Crystal record: Al4PAs3 (I-42m)

Al4PAs3 was modelled from In4PAs3 (I-42m; itself made from InAs by substitution) by replacing In by Al.

How was it computed?
The geometry is from PBE (Quantum ESPRESSO, 90 Ry cutoff) under symmetry constraints. Single-point runs followed with the hybrid PBE0 (PySCF) and mBJ (VASP). Values from the machine-learned potential PET-OMat-S follow a separate relaxation.

Computing times, on virtual CPUs of a shared server
Method | k-points | One run
PBE (Quantum ESPRESSO) | 6×6×6 | 4.2 min on 8 CPUs
mBJ (VASP) | 6×6×6 | not given
PBE0 (PySCF) | 3×3×3 | not given
PET-OMat-S | n/a | under 1 s on 1 CPU
One run is the wall time to compute the 8-atom cell from scratch, at fixed geometry with those k-points, plus any analysis of its bands, orbitals and charges, which differs between methods.

The PBE0 k-mesh misses a band edge, which was reached by a step of 0.52 eV along the PBE bands. The formation energy's elemental references include orthorhombic P.

Where are the atoms?
The crystal is tetragonal (I-42m). Its primitive cell in extended XYZ format, in Å:
8
Lattice="-2.8358 2.8358 5.6697 2.8358 -2.8358 5.6697 2.8358 2.8358 -5.6697" pbc="T T T"
P 0 0 0
As 0 2.836 2.835
As 2.836 0 2.835
As 0 0 5.67
Al 1.383 1.383 -1.392
Al 1.453 1.453 4.278
Al -1.453 1.453 7.062
Al 1.453 -1.453 7.062

Al has 3 As at 2.47 to 2.48 and 1 P at 2.40 Å.

What does the calculation predict?
Property | Method and value
Band gap (eV) | PBE gives 1.40, PBE0 gives 2.85, mBJ gives 2.15
Formation energy (eV/atom) | PBE gives −0.525, PET-OMat-S gives −0.515
Volume per atom (Å³) | PBE gives 22.80, PET-OMat-S gives 22.84
Bulk modulus (GPa) | PET-OMat-S gives 71

In PBE the gap is indirect; the valence edge is mainly As p; the conduction edge is mainly Al p and As s.

What is known of its stability?
At 0 K, PET-OMat-S finds no imaginary vibration in a supercell of 64 atoms.